Relaxed structures: Mn2AlB2

In Mn2AlB2, one Mn atom in 10 was replaced by Pd or W. All runs used one cell of 25 atoms, in which the atoms and the lattice relaxed.

Pd substituting for Mn in Mn2AlB2 (Cmmm), 1 in 10, spin-polarized, relaxed in PBEsol:
25
Lattice="2.9045 0 5.6335 -1.4523 5.5542 -2.8167 -5.8091 0 2.8168" pbc="T T T"
Al -2.835 5.535 -1.358
Mn -4.353 3.915 -0.002
Mn -1.456 3.915 0.002
B -4.367 2.32 1.426
B -1.432 2.309 1.434
B -5.809 3.277 1.408
B -2.901 3.274 1.412
B 0.003 3.281 1.399
Al -2.974 5.535 1.358
Al 0.053 5.536 1.357
Mn -5.736 1.648 2.817
Mn -2.914 1.672 2.819
Mn 0.009 1.672 2.814
Mn -1.452 3.922 2.817
Mn -4.354 3.959 2.812
Mn 1.449 3.959 2.821
Al -4.357 0.017 4.225
B -4.357 2.321 4.225
B -1.472 2.309 4.199
B 1.463 2.32 4.208
B -2.908 3.281 4.234
B -0.004 3.274 4.221
Al -2.958 5.536 4.277
Pd 0 1.323 5.634
Mn -2.978 1.648 5.633

W substituting for Mn in Mn2AlB2 (Cmmm), 1 in 10, spin-polarized, relaxed in PBEsol:
25
Lattice="2.889 0 5.7064 -1.4445 5.528 -2.8532 -5.7792 0 2.8539" pbc="T T T"
Al -2.842 5.507 -1.379
Mn -0.008 1.626 0.007
Mn -4.338 3.894 0.008
Mn -1.441 3.894 -0.008
B -5.779 3.259 1.427
B 0.004 3.258 1.437
Al -2.937 5.507 1.379
Al 0.038 5.508 1.373
B -4.357 2.279 1.476
B -1.429 2.296 1.476
B -2.892 3.266 1.473
Mn 0.008 1.628 2.822
Mn -2.898 1.628 2.885
Mn -4.355 3.908 2.863
Mn -1.445 3.964 2.853
B -1.461 2.296 4.231
B 1.467 2.279 4.231
B 0.002 3.266 4.234
Al -4.335 0.003 4.28
B -4.335 2.27 4.28
B -2.894 3.258 4.27
Al -2.928 5.508 4.334
Mn -2.882 1.626 5.7
W 0 1.555 5.707
Mn -4.315 3.908 5.698
